Magnetic moments of PrCo9Si4 (I4/mcm)

The starting structure is Materials Project mp-18285.

Method
VASP relaxed the atoms and the lattice in PBE, with PBE PAW potentials (Si, Co, Pr_3), a 520 eV cutoff, Gaussian smearing of 0.1 eV and 5×5×5 k-points along the computed cell's own vectors. The spins are collinear and spin–orbit coupling is left out, so no moment has an orbital part. An atom's moment is the part within a sphere round it, so the atoms' moments needn't add up to the cell's. In a test, such moments on V to Ni lay typically 0.2 to 0.4 μB from measured ordered moments. In a test, a search of spin orders like the one below ended with antiparallel spins for three in four known antiferromagnets, and with parallel ones for seven in eight ferromagnets.

Computing times, on virtual CPUs of a shared Intel Xeon server
Method | k-points | Work | Runs | Total CPU time
PBE (VASP) | 5×5×5 | 1 cell of 28 atoms, relaxed | 4 | 7.9 h
A total includes any relaxation, mostly from another method's geometry, and further runs for band edges, spin states, other properties or references, whose cells and meshes can differ.

The 4f electrons of Pr are frozen in the core, as in Pr³⁺, so no computed moment includes theirs. By Hund's rules the free ion has 3.2 μB, from spin and orbit together, and a crystal's field can lower that. The PBE formation energy is against the pure elements, each relaxed by the same method, and has no fitted corrections. In a test on known compounds, such values lay typically 0.05 eV per atom from measured enthalpies, and over 0.18 in one case of ten. It doesn't show whether the crystal is stable against other compounds.

Results
Property | Method and value
Net spin moment of the 28-atom cell, without the 4f electrons of Pr | PBE gives 9.92 μB
Formation energy | PBE gives −0.473 eV/atom
Volume | PBE gives 12.30 Å³ per atom

In PBE the state given has parallel spins, and no gap or one of under 0.1 eV. Its spins started with sizes of 2.5 μB on Co. The crystal was first relaxed from a start with parallel spins, and two other patterns of signs were then tried at that geometry. The first state is the one given. The nearest other had antiparallel spins that cancel, and lay 20 meV per atom of Co above it. An order that wasn't tried may lie lower. The relaxation kept the symmetry of the atoms and their starting spins. Any distortions of under 0.02 Å were then averaged out.

Structure
The crystal is tetragonal (I4/mcm). Its 28-atom cell in JSON:
{"lattice_angstrom": [[-3.8724, 3.8724, 5.7398], [3.8724, -3.8724, 5.7398], [3.8724, 3.8724, -5.7398]], "species": ["Si", "Si", "Si", "Si", "Si", "Si", "Si", "Si", "Co", "Co", "Co", "Co", "Co", "Co", "Co", "Co", "Co", "Co", "Co", "Co", "Co", "Co", "Co", "Co", "Co", "Co", "Pr", "Pr"], "fractional": [[0.29, 0.79, 0.8371], [0.0472, 0.5472, 0.8371], [0.5472, 0.71, 0.5], [0.79, 0.9528, 0.5], [0.4528, 0.29, 0.5], [0.9528, 0.4528, 0.1629], [0.71, 0.21, 0.1629], [0.21, 0.0472, 0.5], [0.6904, 0.4495, 0.5], [0.4495, 0.9495, 0.7591], [0.1904, 0.6904, 0.2409], [0.5505, 0.0505, 0.2409], [0.9495, 0.1904, 0.5], [0.1993, 0.9303, 0.1296], [0.8007, 0.0697, 0.8704], [0.4303, 0.6993, 0.1296], [0.5697, 0.3007, 0.8704], [0.6993, 0.5697, 0.269], [0.3007, 0.4303, 0.731], [0.9303, 0.8007, 0.731], [0.3096, 0.5505, 0.5], [0.8096, 0.3096, 0.7591], [0.0, 0.5, 0.5], [0.5, 0.0, 0.5], [0.0697, 0.1993, 0.269], [0.0505, 0.8096, 0.5], [0.75, 0.75, 0.0], [0.25, 0.25, 0.0]]}

Spin moments in μB, without the 4f electrons of Pr, in the same order of atoms:
PBE: −0.02 −0.02 −0.02 −0.02 −0.02 −0.02 −0.02 −0.02 0.30 0.30 0.30 0.30 0.30 0.93 0.93 0.93 0.93 0.93 0.93 0.93 0.30 0.30 0.38 0.38 0.93 0.30 −0.05 −0.05

Experiment
The measured lattice constant a is 7.789 Å (Mohapatra et al., 2007), while PBE gives 7.745 Å. The measured lattice constant c is 11.513 Å (Mohapatra et al., 2007), while PBE gives 11.480 Å. The measured saturation moment per atom is 0.2325 μB at 2 K (El-Hagary, 2008; one of 2 reports; it includes the orbital moment).